Relaxed structures: LuPtSb

Films of LuPtSb with (110) faces were cut to different thicknesses. Each has the bulk's composition, and bare surfaces. The in-plane lattice was held at the bulk's, and all atoms relaxed.

The (110) surface of LuPtSb (F-43m), 6.8 Å film, relaxed in PBEsol:
9
Lattice="6.4518 0 0 0 4.5621 0 0 0 17.5623" pbc="T T F"
Sb 0.017 2.281 6.336
Lu 3.22 2.281 6.507
Pt 4.822 0 6.681
Lu 0.007 0 8.781
Sb 3.173 0 8.781
Pt 1.671 2.281 8.781
Pt 4.822 0 10.881
Lu 3.22 2.281 11.055
Sb 0.017 2.281 11.227

The (110) surface of LuPtSb (F-43m), 9.1 Å film, relaxed in PBEsol:
12
Lattice="6.4518 0 0 0 4.5621 0 0 0 19.8434" pbc="T T F"
Sb 0.025 2.281 6.354
Lu 3.215 2.281 6.529
Pt 4.828 0 6.67
Sb 3.194 0 8.784
Lu 6.451 0 8.751
Pt 1.642 2.281 8.791
Pt 4.867 0 11.052
Lu 3.225 2.281 11.092
Sb 6.42 2.281 11.059
Pt 1.602 2.281 13.173
Lu 6.441 0 13.314
Sb 3.251 0 13.49

The (110) surface of LuPtSb (F-43m), 11.4 Å film, relaxed in PBEsol:
15
Lattice="6.4518 0 0 0 4.5621 0 0 0 22.1246" pbc="T T F"
Sb 0.038 2.281 6.346
Lu 3.225 2.281 6.516
Pt 4.83 0 6.677
Sb 3.187 0 8.78
Lu 6.444 0 8.765
Pt 1.643 2.281 8.779
Pt 4.817 0 11.062
Lu 3.226 2.281 11.062
Sb 6.45 2.281 11.062
Sb 3.187 0 13.345
Pt 1.643 2.281 13.345
Lu 6.444 0 13.359
Pt 4.83 0 15.448
Lu 3.225 2.281 15.609
Sb 0.038 2.281 15.778

The (110) surface of LuPtSb (F-43m), 13.7 Å film, relaxed in PBEsol:
18
Lattice="6.4518 0 0 0 4.5621 0 0 0 24.4057" pbc="T T F"
Sb 0.038 2.281 6.346
Lu 3.226 2.281 6.522
Pt 4.834 0 6.672
Sb 3.191 0 8.778
Lu 6.446 0 8.758
Pt 1.645 2.281 8.789
Pt 4.827 0 11.057
Lu 3.22 2.281 11.068
Sb 6.445 2.281 11.058
Sb 3.219 0 13.348
Lu 6.446 0 13.338
Pt 1.601 2.281 13.349
Pt 4.871 0 15.617
Lu 3.22 2.281 15.648
Sb 6.417 2.281 15.628
Pt 1.608 2.281 17.734
Lu 0 0 17.884
Sb 3.264 0 18.06
